Relaxed structures: ScCrO3

One point defect at a time was put into ScCrO3: Sc-on-Cr antisite; Li interstitial. The perfect cell has 40 atoms. Its lattice was held, and the atoms relaxed.

ScCrO3 (R3c), spin-polarized, relaxed in PBE (VASP):
{"group": "R3c", "cell": {"a": 5.198, "c": 13.836}, "sites": [["Cr", "6a", 0, 0, 0.3489], ["O", "18b", 0.0476, 0.3542, 0.42], ["Sc", "6a", 0, 0, 0.1411]]}

A neutral Sc-on-Cr antisite in ScCrO3 (R3c), 40-atom cell, spin-polarized, relaxed in PBE (VASP):
{"group": "R3", "cell": {"a": 10.397, "c": 13.836}, "sites": [["Cr", "3a", 0, 0, 0.1515], ["Cr", "9b", 0.1669, 0.833, 0.9843], ["Cr", "9b", 0.1672, 0.3357, 0.4849], ["O", "9b", 0.0226, 0.3452, 0.5811], ["O", "9b", 0.023, 0.6761, 0.0792], ["O", "9b", 0.0246, 0.8396, 0.578], ["O", "9b", 0.0259, 0.1768, 0.08], ["O", "9b", 0.154, 0.4766, 0.0807], ["O", "9b", 0.1544, 0.6762, 0.5806], ["O", "9b", 0.1564, 0.1415, 0.2463], ["O", "9b", 0.1578, 0.0091, 0.7493], ["Sc", "3a", 0, 0, 0.3589], ["Sc", "3a", 0, 0, 0.6451], ["Sc", "3a", 0, 0, 0.859], ["Sc", "9b", 0.0027, 0.5019, 0.8577], ["Sc", "9b", 0.1687, 0.3378, 0.6931]]}
